Relaxed structures: Cd6HgSe3Te4

In Cd6HgSe3Te4, one Te atom in 8 (site 1 of 4) was replaced by S or Sb. All runs used one cell of 28 atoms, in which the atoms and the lattice relaxed.

Cd6HgSe3Te4 (Imm2), relaxed in r2SCAN:
{"group": "Imm2", "cell": {"a": 4.525, "b": 4.526, "c": 44.371}, "sites": [["Cd", "2b", 0, 0.5, 0.1398], ["Cd", "2b", 0, 0.5, 0.292], ["Cd", "2b", 0, 0.5, 0.4332], ["Cd", "2b", 0, 0.5, 0.7161], ["Cd", "2b", 0, 0.5, 0.8575], ["Cd", "2b", 0, 0.5, 0.9981], ["Hg", "2b", 0, 0.5, 0.5638], ["Se", "2a", 0, 0, 0.0302], ["Se", "2a", 0, 0, 0.3247], ["Se", "2a", 0, 0, 0.4657], ["Te", "2a", 0, 0, 0.1779], ["Te", "2a", 0, 0, 0.6018], ["Te", "2a", 0, 0, 0.754], ["Te", "2a", 0, 0, 0.8952]]}

Cd6HgSe3Te4 (Imm2), relaxed in PBEsol:
{"group": "Imm2", "cell": {"a": 4.48, "b": 4.481, "c": 43.989}, "sites": [["Cd", "2a", 0, 0, 0.1399], ["Cd", "2a", 0, 0, 0.2918], ["Cd", "2a", 0, 0, 0.433], ["Cd", "2a", 0, 0, 0.716], ["Cd", "2a", 0, 0, 0.8574], ["Cd", "2a", 0, 0, 0.9981], ["Hg", "2a", 0, 0, 0.564], ["Se", "2b", 0, 0.5, 0.0304], ["Se", "2b", 0, 0.5, 0.3246], ["Se", "2b", 0, 0.5, 0.4656], ["Te", "2b", 0, 0.5, 0.178], ["Te", "2b", 0, 0.5, 0.602], ["Te", "2b", 0, 0.5, 0.7539], ["Te", "2b", 0, 0.5, 0.8951]]}

Cd6HgSe3Te4 (Imm2), relaxed in PBE0:
{"group": "Imm2", "cell": {"a": 4.519, "b": 4.521, "c": 44.482}, "sites": [["Cd", "2a", 0, 0, 0.1398], ["Cd", "2a", 0, 0, 0.2918], ["Cd", "2a", 0, 0, 0.433], ["Cd", "2a", 0, 0, 0.7159], ["Cd", "2a", 0, 0, 0.8575], ["Cd", "2a", 0, 0, 0.9983], ["Hg", "2a", 0, 0, 0.5641], ["Se", "2b", 0, 0.5, 0.0307], ["Se", "2b", 0, 0.5, 0.3245], ["Se", "2b", 0, 0.5, 0.4657], ["Te", "2b", 0, 0.5, 0.1778], ["Te", "2b", 0, 0.5, 0.6019], ["Te", "2b", 0, 0.5, 0.7538], ["Te", "2b", 0, 0.5, 0.8952]]}

S substituting for Te (site 1 of 4) in Cd6HgSe3Te4 (Imm2), 1 in 8, relaxed in r2SCAN:
28
Lattice="-4.493 4.4924 0 -4.4931 -4.4925 0 2.2465 2.2462 21.9878" pbc="T T T"
Se -6.74 0 1.187
Se -2.247 0 1.293
Hg -6.733 2.196 2.745
Hg -2.253 2.296 2.745
Te -4.493 -2.246 4.44
Te -4.493 2.246 4.455
Cd -4.481 -0.009 6.148
Cd -0.012 0.009 6.148
Te -6.74 0 7.844
Te -2.247 0 7.864
Cd -6.709 2.238 9.562
Cd -2.277 2.254 9.562
Te 0 2.246 11.223
Te -4.493 2.246 11.3
Cd -4.491 -0.045 12.963
Cd -0.002 0.045 12.963
Se -2.247 0 14.428
Se -2.246 4.492 14.425
Cd -6.596 2.245 15.89
Cd -2.39 2.247 15.89
S -4.493 2.246 17.378
Te 0 2.246 17.382
Cd -4.494 0.147 18.877
Cd -4.492 4.345 18.877
Se -2.247 0 20.329
Se -2.246 4.492 20.331
Cd -2.19 2.245 21.783
Cd 2.19 2.247 21.783

S substituting for Te (site 1 of 4) in Cd6HgSe3Te4 (Imm2), 1 in 8, relaxed in PBEsol:
28
Lattice="-4.4494 4.4485 0 -4.4493 -4.4484 0 2.2247 2.2242 21.8004" pbc="T T T"
Se -6.674 0 1.188
Se -2.225 0 1.289
Hg -6.667 2.179 2.73
Hg -2.231 2.269 2.73
Te -4.449 -2.224 4.411
Te -4.449 2.224 4.427
Cd -4.438 -0.009 6.102
Cd -0.011 0.009 6.102
Te -6.674 0 7.78
Te -2.225 0 7.799
Cd -6.642 2.217 9.479
Cd -2.256 2.232 9.479
Te 0 2.224 11.119
Te -4.449 2.224 11.201
Cd -4.448 -0.046 12.845
Cd -0.002 0.046 12.845
Se -2.225 0 14.299
Se -2.225 4.448 14.296
Cd -6.53 2.223 15.751
Cd -2.369 2.225 15.751
S -4.449 2.224 17.227
Te 0 2.224 17.228
Cd -4.45 0.146 18.71
Cd -4.449 4.303 18.71
Se -2.225 0 20.154
Se -2.225 4.448 20.156
Cd -2.171 2.223 21.599
Cd 2.171 2.225 21.599

S substituting for Te (site 1 of 4) in Cd6HgSe3Te4 (Imm2), 1 in 8, relaxed in PBE0:
28
Lattice="-4.4884 4.4858 0 -4.4883 -4.4858 0 2.2442 2.2429 22.0424" pbc="T T T"
Se -6.733 0 1.223
Se -2.244 0 1.305
Hg -6.728 2.204 2.767
Hg -2.249 2.282 2.767
Te -4.488 -2.243 4.455
Te -4.488 2.243 4.466
Cd -4.48 -0.007 6.164
Cd -0.008 0.007 6.164
Te -6.733 0 7.862
Te -2.244 0 7.876
Cd -6.706 2.238 9.579
Cd -2.27 2.248 9.579
Te 0 2.243 11.243
Te -4.488 2.243 11.312
Cd -4.487 -0.041 12.981
Cd -0.001 0.041 12.981
Se -2.244 0 14.453
Se -2.244 4.486 14.451
Cd -6.59 2.242 15.925
Cd -2.386 2.244 15.925
S -4.488 2.243 17.42
Te 0 2.243 17.421
Cd -4.489 0.143 18.923
Cd -4.488 4.342 18.923
Se -2.244 0 20.385
Se -2.244 4.486 20.386
Cd -2.196 2.242 21.849
Cd 2.196 2.244 21.849

Sb substituting for Te (site 1 of 4) in Cd6HgSe3Te4 (Imm2), 1 in 8, relaxed in r2SCAN:
28
Lattice="-4.4789 4.4783 0 -4.4789 -4.4783 0 2.2395 2.2391 22.6227" pbc="T T T"
Se -6.718 0 1.403
Se -2.239 0 1.4
Hg -2.24 -2.239 2.91
Hg -2.239 2.239 2.91
Te -4.479 -2.239 4.624
Te -4.479 2.239 4.623
Cd -4.479 0.001 6.33
Cd -4.478 4.478 6.33
Te -6.718 0 8.043
Te -2.239 0 8.042
Cd -2.241 -2.239 9.759
Cd -2.238 2.239 9.759
Te -4.479 2.239 11.462
Te 0 2.239 11.467
Cd -4.479 0.002 13.178
Cd -4.479 4.476 13.178
Se -2.239 0 14.649
Se -2.239 4.478 14.649
Cd -6.663 2.239 16.147
Cd -2.295 2.239 16.147
Sb -4.479 2.239 17.88
Te 0 2.239 17.878
Cd -4.479 0.055 19.617
Cd -4.479 4.424 19.617
Se -2.239 0 21.104
Se -2.239 4.478 21.103
Cd -6.718 2.239 22.566
Cd -2.24 2.239 22.566

Sb substituting for Te (site 1 of 4) in Cd6HgSe3Te4 (Imm2), 1 in 8, relaxed in PBEsol:
28
Lattice="-4.4336 4.4332 0 -4.4335 -4.4332 0 2.2168 2.2166 22.4284" pbc="T T T"
Se -6.65 0 1.4
Se -2.217 0 1.393
Hg -2.218 -2.215 2.891
Hg -2.216 2.215 2.891
Te -4.434 -2.217 4.593
Te -4.434 2.217 4.592
Cd -4.434 0.001 6.282
Cd -4.433 4.432 6.282
Te -6.65 0 7.978
Te -2.217 0 7.976
Cd -2.219 -2.216 9.674
Cd -2.214 2.216 9.674
Te -4.434 2.217 11.358
Te 0 2.217 11.367
Cd -4.434 0.004 13.06
Cd -4.433 4.43 13.06
Se -2.217 0 14.521
Se -2.217 4.433 14.522
Cd -6.6 2.217 16.007
Cd -2.267 2.216 16.007
Sb -4.434 2.217 17.723
Te 0 2.217 17.72
Cd -4.433 0.049 19.44
Cd -4.434 4.384 19.44
Se -2.217 0 20.917
Se -2.217 4.433 20.916
Cd -6.648 2.216 22.371
Cd -2.219 2.217 22.371
